Relaxed structures: Cd2GeAs4

In Cd2GeAs4, one Ge atom in 4 was replaced by Al, Ga or Sb. All runs used one cell of 28 atoms, in which the atoms and the lattice relaxed.

Cd2GeAs4 (Pnma), relaxed in r2SCAN:
{"group": "Pnma", "cell": {"a": 7.294, "b": 7.478, "c": 12.729}, "sites": [["As", "4c", 0.0945, 0.25, 0.9626], ["As", "4c", 0.1103, 0.25, 0.4216], ["As", "8d", 0.0437, 0.5103, 0.6749], ["Cd", "8d", 0.0954, 0.0201, 0.1297], ["Ge", "4c", 0.0817, 0.75, 0.4186]]}

Cd2GeAs4 (Pnma), relaxed in PBEsol:
{"group": "Pnma", "cell": {"a": 7.174, "b": 7.437, "c": 12.649}, "sites": [["As", "4c", 0.0894, 0.25, 0.9587], ["As", "4c", 0.1185, 0.25, 0.4232], ["As", "8d", 0.0454, 0.5148, 0.6752], ["Cd", "8d", 0.092, 0.0288, 0.1295], ["Ge", "4c", 0.0798, 0.75, 0.417]]}

Al substituting for Ge in Cd2GeAs4 (Pnma), 1 in 4, relaxed in r2SCAN:
28
Lattice="7.2465 0 -0.0466 0 7.5006 0 -0.0802 0 12.7457" pbc="T T T"
As 6.542 5.625 0.406
Ge 4.175 5.625 0.984
As 4.454 1.875 1.063
Cd 0.614 0.185 1.63
Cd 0.614 3.566 1.63
As 3.292 0.072 2.211
As 3.292 3.679 2.211
As 6.915 0.072 4.089
As 6.915 3.678 4.089
Cd 4.276 0.117 4.693
Cd 4.276 3.633 4.693
As 0.78 1.875 5.358
Ge 0.558 5.625 5.352
As 2.909 5.625 5.939
As 4.276 1.875 6.768
As 6.395 5.625 7.338
Ge 6.629 1.875 7.359
Cd 2.925 3.892 8.034
Cd 2.925 7.359 8.034
As 0.279 3.828 8.605
As 0.279 7.423 8.605
As 3.863 3.813 10.496
As 3.863 7.438 10.496
Cd 6.465 3.861 11.042
Cd 6.465 7.39 11.042
As 2.74 5.625 11.646
Al 2.992 1.875 11.707
As 0.622 1.875 12.267

Al substituting for Ge in Cd2GeAs4 (Pnma), 1 in 4, relaxed in PBEsol:
28
Lattice="7.1071 0 -0.0582 0 7.4604 0 -0.0995 0 12.6812" pbc="T T T"
As 6.457 5.595 0.471
As 4.441 1.865 1.04
Ge 4.069 5.595 0.99
Cd 0.553 0.271 1.621
Cd 0.553 3.459 1.621
As 3.203 0.108 2.188
As 3.203 3.623 2.188
As 6.77 0.11 4.061
As 6.77 3.62 4.061
Cd 4.162 0.176 4.65
Cd 4.162 3.554 4.65
Ge 0.53 5.595 5.304
As 0.819 1.865 5.372
As 2.893 5.595 5.866
As 4.133 1.865 6.762
Ge 6.495 1.865 7.337
As 6.195 5.595 7.254
Cd 2.877 3.927 7.99
Cd 2.877 7.263 7.99
As 0.266 3.847 8.561
As 0.266 7.344 8.561
As 3.788 3.818 10.438
As 3.788 7.372 10.438
Cd 6.365 3.933 10.978
Cd 6.365 7.258 10.978
Al 2.941 1.865 11.636
As 2.61 5.595 11.591
As 0.554 1.865 12.125

Ga substituting for Ge in Cd2GeAs4 (Pnma), 1 in 4, relaxed in r2SCAN:
28
Lattice="7.238 0 -0.0401 0 7.4968 0 -0.0687 0 12.756" pbc="T T T"
As 6.535 5.623 0.414
As 4.43 1.874 1.043
Ge 4.17 5.623 0.992
Cd 0.62 0.18 1.641
Cd 0.62 3.568 1.641
As 3.291 0.074 2.216
As 3.291 3.674 2.216
As 6.912 0.073 4.105
As 6.912 3.675 4.105
Cd 4.274 0.124 4.697
Cd 4.274 3.624 4.697
As 0.79 1.874 5.367
Ge 0.563 5.623 5.358
As 2.914 5.623 5.939
As 4.275 1.874 6.783
Ge 6.628 1.874 7.372
As 6.394 5.623 7.354
Cd 2.932 3.896 8.04
Cd 2.932 7.349 8.04
As 0.286 3.826 8.614
As 0.286 7.42 8.614
As 3.868 3.819 10.507
As 3.868 7.426 10.507
Cd 6.475 3.861 11.058
Cd 6.475 7.384 11.058
Ga 2.986 1.874 11.69
As 2.742 5.623 11.666
As 0.627 1.874 12.289

Ga substituting for Ge in Cd2GeAs4 (Pnma), 1 in 4, relaxed in PBEsol:
28
Lattice="7.0966 0 -0.0495 0 7.4563 0 -0.0844 0 12.6931" pbc="T T T"
As 6.448 5.592 0.481
As 4.41 1.864 1.011
Ge 4.063 5.592 1.002
Cd 0.559 0.267 1.632
Cd 0.559 3.461 1.632
As 3.202 0.111 2.195
As 3.202 3.617 2.195
As 6.764 0.112 4.08
As 6.764 3.617 4.08
Cd 4.158 0.186 4.658
Cd 4.158 3.542 4.658
Ge 0.535 5.592 5.311
As 0.831 1.864 5.379
As 2.897 5.592 5.864
As 4.133 1.864 6.782
As 6.195 5.592 7.275
Ge 6.497 1.864 7.352
Cd 2.889 3.936 7.999
Cd 2.889 7.248 7.999
As 0.277 3.844 8.571
As 0.277 7.34 8.571
As 3.795 3.826 10.452
As 3.795 7.358 10.452
Cd 6.378 3.932 11
Cd 6.378 7.253 11
Ga 2.939 1.864 11.615
As 2.612 5.592 11.616
As 0.566 1.864 12.15

Sb substituting for Ge in Cd2GeAs4 (Pnma), 1 in 4, relaxed in r2SCAN:
28
Lattice="7.3275 0 -0.018 0 7.5751 0 -0.0315 0 12.7587" pbc="T T T"
As 6.644 5.681 0.549
As 4.473 1.894 1.029
Ge 4.25 5.681 1.052
Cd 0.669 0.165 1.72
Cd 0.669 3.623 1.72
As 3.32 0.087 2.223
As 3.32 3.7 2.223
As 6.969 0.09 4.173
As 6.969 3.697 4.173
Cd 4.331 0.194 4.729
Cd 4.331 3.594 4.729
Ge 0.561 5.681 5.349
As 0.771 1.894 5.412
As 2.951 5.681 5.815
As 4.331 1.894 6.899
Ge 6.713 1.894 7.436
As 6.52 5.681 7.389
Cd 2.943 3.987 7.954
Cd 2.943 7.375 7.954
As 0.329 3.868 8.615
As 0.329 7.495 8.615
As 4.066 4.102 10.404
As 4.066 7.26 10.404
Cd 6.677 4.039 11.103
Cd 6.677 7.324 11.103
Sb 3.009 1.894 11.518
As 2.825 5.681 11.752
As 0.485 1.894 12.331

Sb substituting for Ge in Cd2GeAs4 (Pnma), 1 in 4, relaxed in PBEsol:
28
Lattice="7.2004 0 -0.0065 0 7.5322 0 -0.0113 0 12.6587" pbc="T T T"
As 6.566 5.649 0.595
As 4.471 1.883 1.008
Ge 4.164 5.649 1.074
Cd 0.643 0.227 1.696
Cd 0.643 3.539 1.696
As 3.259 0.123 2.217
As 3.259 3.643 2.217
As 6.841 0.121 4.144
As 6.841 3.645 4.144
Cd 4.235 0.258 4.704
Cd 4.235 3.508 4.704
Ge 0.54 5.649 5.288
As 0.825 1.883 5.382
As 2.94 5.649 5.726
As 4.228 1.883 6.899
As 6.348 5.649 7.328
Ge 6.619 1.883 7.405
Cd 2.917 4.019 7.891
Cd 2.917 7.279 7.891
As 0.338 3.877 8.553
As 0.338 7.421 8.553
As 4.022 4.131 10.325
As 4.022 7.167 10.325
Cd 6.606 4.065 11.039
Cd 6.606 7.233 11.039
Sb 3.019 1.883 11.403
As 2.718 5.649 11.703
As 0.487 1.883 12.182
